Relaxed structures: C10H4Bi2S2

Biaxial strain was applied to C10H4Bi2S2 in the (001) plane. Positive strain is tensile. The atoms and the rest of the lattice relaxed, so that the only stress is the imposed one.

C10H4Bi2S2 (P21/c), relaxed in r2SCAN+D3(BJ):
{"group": "P2_1/c", "cell": {"a": 3.529, "b": 8.969, "c": 16.282, "beta": 97.96}, "sites": [["Bi", "4e", 0.0142, 0.5636, 0.7387], ["C", "4e", 0.262, 0.6586, 0.9777], ["C", "4e", 0.2812, 0.6954, 0.0592], ["C", "4e", 0.3968, 0.6544, 0.577], ["C", "4e", 0.4528, 0.5766, 0.5046], ["C", "4e", 0.4562, 0.5985, 0.6608], ["H", "4e", 0.1951, 0.5517, 0.9492], ["H", "4e", 0.2265, 0.6188, 0.1075], ["S", "4e", 0.3751, 0.6947, 0.419]]}

C10H4Bi2S2 (P21/c), relaxed in HSE06+D3(BJ):
{"group": "P2_1/c", "cell": {"a": 3.502, "b": 8.939, "c": 16.024, "beta": 102.18}, "sites": [["Bi", "4e", 0.0798, 0.5448, 0.7418], ["C", "4e", 0.2459, 0.6586, 0.9793], ["C", "4e", 0.2849, 0.6983, 0.0622], ["C", "4e", 0.4098, 0.6511, 0.5793], ["C", "4e", 0.4499, 0.5765, 0.5051], ["C", "4e", 0.4943, 0.5912, 0.6648], ["H", "4e", 0.1693, 0.5508, 0.9507], ["H", "4e", 0.2366, 0.6241, 0.1121], ["S", "4e", 0.351, 0.6975, 0.4185]]}

C10H4Bi2S2 (P21/c), -1% biaxial strain in the (001) plane, relaxed in r2SCAN+D3(BJ):
{"group": "P2_1/c", "cell": {"a": 3.494, "b": 8.876, "c": 16.328, "beta": 96.73}, "sites": [["Bi", "4e", 0.0024, 0.0694, 0.7615], ["C", "4e", 0.2607, 0.6559, 0.9769], ["C", "4e", 0.2775, 0.6916, 0.0582], ["C", "4e", 0.3932, 0.6569, 0.5764], ["C", "4e", 0.4477, 0.6018, 0.6598], ["C", "4e", 0.4526, 0.5774, 0.5044], ["H", "4e", 0.1955, 0.5483, 0.9482], ["H", "4e", 0.2221, 0.6134, 0.1062], ["S", "4e", 0.3769, 0.695, 0.4187]]}

C10H4Bi2S2 (P21/c), -1% biaxial strain in the (001) plane, relaxed in rVV10:
{"group": "P2_1/c", "cell": {"a": 3.549, "b": 8.867, "c": 16.371, "beta": 96.51}, "sites": [["Bi", "4e", 0.0072, 0.0715, 0.7597], ["C", "4e", 0.2611, 0.6537, 0.9771], ["C", "4e", 0.2753, 0.69, 0.0584], ["C", "4e", 0.3914, 0.6576, 0.5767], ["C", "4e", 0.4444, 0.602, 0.6601], ["C", "4e", 0.4529, 0.5776, 0.5044], ["H", "4e", 0.1972, 0.5452, 0.9484], ["H", "4e", 0.2181, 0.6116, 0.1067], ["S", "4e", 0.3801, 0.6965, 0.4181]]}

C10H4Bi2S2 (P21/c), -1% biaxial strain in the (001) plane, relaxed in HSE06+D3(BJ):
{"group": "P2_1/c", "cell": {"a": 3.468, "b": 8.85, "c": 16.093, "beta": 102.25}, "sites": [["Bi", "4e", 0.0825, 0.5452, 0.7416], ["C", "4e", 0.2419, 0.6558, 0.9793], ["C", "4e", 0.2829, 0.6957, 0.062], ["C", "4e", 0.4098, 0.6524, 0.579], ["C", "4e", 0.4494, 0.5772, 0.5051], ["C", "4e", 0.496, 0.5921, 0.6642], ["H", "4e", 0.1653, 0.547, 0.9508], ["H", "4e", 0.2357, 0.6207, 0.1118], ["S", "4e", 0.3474, 0.699, 0.4188]]}

C10H4Bi2S2 (P21/c), +1% biaxial strain in the (001) plane, relaxed in r2SCAN+D3(BJ):
{"group": "P2_1/c", "cell": {"a": 3.565, "b": 9.055, "c": 16.223, "beta": 98.18}, "sites": [["Bi", "4e", 0.015, 0.562, 0.7388], ["C", "4e", 0.2649, 0.6613, 0.9776], ["C", "4e", 0.2826, 0.6981, 0.0592], ["C", "4e", 0.3968, 0.6529, 0.5771], ["C", "4e", 0.453, 0.576, 0.5046], ["C", "4e", 0.4554, 0.5973, 0.6613], ["H", "4e", 0.1983, 0.5553, 0.949], ["H", "4e", 0.227, 0.6224, 0.1076], ["S", "4e", 0.3775, 0.6934, 0.4186]]}

C10H4Bi2S2 (P21/c), +1% biaxial strain in the (001) plane, relaxed in rVV10:
{"group": "P2_1/c", "cell": {"a": 3.62, "b": 9.046, "c": 16.226, "beta": 97.95}, "sites": [["Bi", "4e", 0.0101, 0.5641, 0.7412], ["C", "4e", 0.2648, 0.6591, 0.9778], ["C", "4e", 0.2794, 0.6967, 0.0597], ["C", "4e", 0.3944, 0.6534, 0.5777], ["C", "4e", 0.4514, 0.5974, 0.6619], ["C", "4e", 0.4533, 0.5762, 0.5047], ["H", "4e", 0.1995, 0.5521, 0.9492], ["H", "4e", 0.2213, 0.621, 0.1084], ["S", "4e", 0.3808, 0.695, 0.4179]]}

C10H4Bi2S2 (P21/c), +1% biaxial strain in the (001) plane, relaxed in HSE06+D3(BJ):
{"group": "P2_1/c", "cell": {"a": 3.535, "b": 9.028, "c": 15.947, "beta": 100.97}, "sites": [["Bi", "4e", 0.0573, 0.5458, 0.7413], ["C", "4e", 0.2555, 0.6611, 0.9791], ["C", "4e", 0.286, 0.7002, 0.0621], ["C", "4e", 0.4052, 0.6503, 0.5792], ["C", "4e", 0.451, 0.576, 0.505], ["C", "4e", 0.4791, 0.591, 0.6648], ["H", "4e", 0.183, 0.5543, 0.9505], ["H", "4e", 0.2346, 0.6262, 0.112], ["S", "4e", 0.3634, 0.6958, 0.4183]]}

C10H4Bi2S2 (P21/c), +2% biaxial strain in the (001) plane, relaxed in r2SCAN+D3(BJ):
{"group": "P2_1/c", "cell": {"a": 3.601, "b": 9.145, "c": 16.169, "beta": 99.52}, "sites": [["Bi", "4e", 0.0367, 0.5553, 0.7396], ["C", "4e", 0.2647, 0.664, 0.9791], ["C", "4e", 0.2874, 0.7023, 0.061], ["C", "4e", 0.4028, 0.65, 0.5783], ["C", "4e", 0.4535, 0.5752, 0.505], ["C", "4e", 0.4685, 0.5932, 0.6627], ["H", "4e", 0.1954, 0.5587, 0.9509], ["H", "4e", 0.2339, 0.6285, 0.11], ["S", "4e", 0.3731, 0.6934, 0.4191]]}

C10H4Bi2S2 (P21/c), +2% biaxial strain in the (001) plane, relaxed in rVV10:
{"group": "P2_1/c", "cell": {"a": 3.657, "b": 9.135, "c": 16.176, "beta": 99.64}, "sites": [["Bi", "4e", 0.0332, 0.5546, 0.7422], ["C", "4e", 0.2627, 0.6619, 0.9801], ["C", "4e", 0.2822, 0.7019, 0.0621], ["C", "4e", 0.3991, 0.6494, 0.5791], ["C", "4e", 0.453, 0.5753, 0.5052], ["C", "4e", 0.4643, 0.5915, 0.6635], ["H", "4e", 0.1942, 0.5554, 0.9521], ["H", "4e", 0.2254, 0.6287, 0.1116], ["S", "4e", 0.3749, 0.6957, 0.4189]]}

C10H4Bi2S2 (P21/c), +2% biaxial strain in the (001) plane, relaxed in HSE06+D3(BJ):
{"group": "P2_1/c", "cell": {"a": 3.568, "b": 9.118, "c": 15.88, "beta": 100.96}, "sites": [["Bi", "4e", 0.056, 0.5435, 0.7418], ["C", "4e", 0.2595, 0.6639, 0.9799], ["C", "4e", 0.288, 0.7035, 0.0631], ["C", "4e", 0.4055, 0.6482, 0.5798], ["C", "4e", 0.4516, 0.5753, 0.5052], ["C", "4e", 0.4782, 0.5887, 0.6657], ["H", "4e", 0.1871, 0.5579, 0.9515], ["H", "4e", 0.2351, 0.6309, 0.1133], ["S", "4e", 0.3669, 0.6949, 0.4185]]}

C10H4Bi2S2 (P21/c), +2% biaxial strain in the (001) plane, other dimensions held, relaxed in r2SCAN+D3(BJ):
{"group": "P2_1/c", "cell": {"a": 3.6, "b": 9.145, "c": 16.28, "beta": 97.42}, "sites": [["Bi", "4e", 0.0066, 0.5627, 0.7375], ["C", "4e", 0.2691, 0.6642, 0.978], ["C", "4e", 0.2844, 0.7007, 0.0593], ["C", "4e", 0.3967, 0.6517, 0.577], ["C", "4e", 0.4516, 0.5969, 0.6608], ["C", "4e", 0.4537, 0.5753, 0.5046], ["H", "4e", 0.2029, 0.5593, 0.9496], ["H", "4e", 0.2278, 0.6257, 0.1076], ["S", "4e", 0.3812, 0.6917, 0.4192]]}

C10H4Bi2S2 (P21/c), +2% biaxial strain in the (001) plane, other dimensions held, relaxed in rVV10:
{"group": "P2_1/c", "cell": {"a": 3.656, "b": 9.135, "c": 16.314, "beta": 98.11}, "sites": [["Bi", "4e", 0.014, 0.5622, 0.7399], ["C", "4e", 0.2661, 0.662, 0.9787], ["C", "4e", 0.2819, 0.7, 0.0601], ["C", "4e", 0.3964, 0.6515, 0.5777], ["C", "4e", 0.4536, 0.5755, 0.5049], ["C", "4e", 0.4544, 0.5957, 0.6615], ["H", "4e", 0.1998, 0.556, 0.9504], ["H", "4e", 0.2243, 0.6253, 0.1088], ["S", "4e", 0.3798, 0.6939, 0.4187]]}

C10H4Bi2S2 (P21/c), +2% biaxial strain in the (001) plane, other dimensions held, relaxed in HSE06+D3(BJ):
{"group": "P2_1/c", "cell": {"a": 3.573, "b": 9.118, "c": 16.031, "beta": 102.2}, "sites": [["Bi", "4e", 0.0751, 0.5427, 0.7406], ["C", "4e", 0.2539, 0.6643, 0.9801], ["C", "4e", 0.2885, 0.7042, 0.0628], ["C", "4e", 0.4093, 0.6477, 0.5795], ["C", "4e", 0.451, 0.5751, 0.5052], ["C", "4e", 0.4897, 0.588, 0.6649], ["H", "4e", 0.1785, 0.5583, 0.9518], ["H", "4e", 0.2383, 0.6319, 0.1127], ["S", "4e", 0.3586, 0.6951, 0.4191]]}
